MgPb2S2Se (I4/mmm)

The starting structure is that of PbS (Fm-3m), with 1/3 of the S replaced by Se and 1/3 of the Pb replaced by Mg in one ordered arrangement.

r2SCAN: meta-GGA DFT (VASP), gave the structure
HSEsol: hybrid DFT (VASP), at the r2SCAN geometry
PBEsol: plane-wave DFT (GPAW), relaxed for itself

Computing times, on virtual CPUs of a shared server
Method | k-points | One run
r2SCAN (VASP) | 9×9×9 | not given
r2SCAN (GPAW) | 9×9×9 | 18 min on 8 CPUs
PBEsol (GPAW) | 9×9×9 | 4.6 min on 8 CPUs
r2SCAN+rVV10 (VASP) | 9×9×9 | not given
HSEsol (VASP) | 5×5×5 | not given
One run is the wall time to compute the 6-atom cell from scratch, at fixed geometry with those k-points, plus any analysis of its bands, orbitals and charges, which differs between methods.

The HSEsol k-mesh misses a band edge, which was reached by a step of 0.11 eV along the r2SCAN bands. Spin-orbit coupling is left out of the properties listed below, though the crystal holds Pb. The formation energy's elemental references include the S8 molecule.

{"space_group": "I4/mmm (No. 139)", "abc_angstrom": [4.136, 4.136, 17.467], "angles": [90, 90, 90], "sites": [["Mg", "2b", 0, 0, 0.5], ["S", "4e", 0, 0, 0.3538], ["Se", "2a", 0, 0, 0], ["Pb", "4e", 0, 0, 0.1642]]}

Mg has 2 S at 2.55 and 4 Se at 2.92 Å; Pb has 4 S at 2.94 and 1 Se at 2.87 Å.

Band gap (eV): r2SCAN gives 1.37, HSEsol gives 1.54, PBEsol gives 0.88
Formation energy (eV/atom): r2SCAN gives −0.917, PBEsol gives −0.774
Volume per atom (Å³): r2SCAN gives 24.90, PBEsol gives 24.03
Bulk modulus (GPa): PBEsol gives 57
Harmonic-mean electron mass (m_e): r2SCAN gives 0.278
Harmonic-mean hole mass (m_e): r2SCAN gives 0.42, PBEsol gives 0.36

In r2SCAN the gap is indirect; the valence edge is mainly S p and Se p; the conduction edge is mainly Pb p and Mg s.

At 0 K, PBEsol finds no imaginary vibration at the zone centre.